Relaxed structures: LiLaVO4

In LiLaVO4, the spins of the V atoms were started parallel, alternating in sign from one plane of V to the next, or absent. The atoms, the lattice and the sizes of the moments relaxed in each state.

LiLaVO4 (P4/nmm), spins ferromagnetic, relaxed in PBE (Quantum ESPRESSO):
{"group": "P4/nmm", "origin": 2, "cell": {"a": 3.797, "c": 11.689}, "sites": [["La", "2c", 0.25, 0.25, 0.1235], ["Li", "2b", 0.25, 0.75, 0.5], ["O", "2c", 0.25, 0.25, 0.5572], ["O", "2c", 0.25, 0.25, 0.9177], ["O", "4f", 0.25, 0.75, 0.2634], ["V", "2c", 0.25, 0.25, 0.7071]]}

LiLaVO4 (started in P4/nmm), spins alternating (100) planes, relaxed in PBE (Quantum ESPRESSO):
{"group": "P4mm", "cell": {"a": 3.791, "c": 11.739}, "sites": [["La", "1a", 0, 0, 0.1231], ["La", "1b", 0.5, 0.5, 0.8769], ["Li", "2c", 0, 0.5, 0.5], ["O", "1a", 0, 0, 0.5578], ["O", "1a", 0, 0, 0.9181], ["O", "1b", 0.5, 0.5, 0.0818], ["O", "1b", 0.5, 0.5, 0.4422], ["O", "2c", 0, 0.5, 0.2628], ["O", "2c", 0, 0.5, 0.7372], ["V", "1a", 0, 0, 0.7072], ["V", "1b", 0.5, 0.5, 0.2929]]}

LiLaVO4 (P4/nmm), no spin, relaxed in PBE (Quantum ESPRESSO):
{"group": "P4/nmm", "origin": 2, "cell": {"a": 3.817, "c": 11.492}, "sites": [["La", "2c", 0.25, 0.25, 0.1252], ["Li", "2b", 0.25, 0.75, 0.5], ["O", "2c", 0.25, 0.25, 0.5559], ["O", "2c", 0.25, 0.25, 0.9156], ["O", "4f", 0.25, 0.75, 0.2649], ["V", "2c", 0.25, 0.25, 0.7075]]}
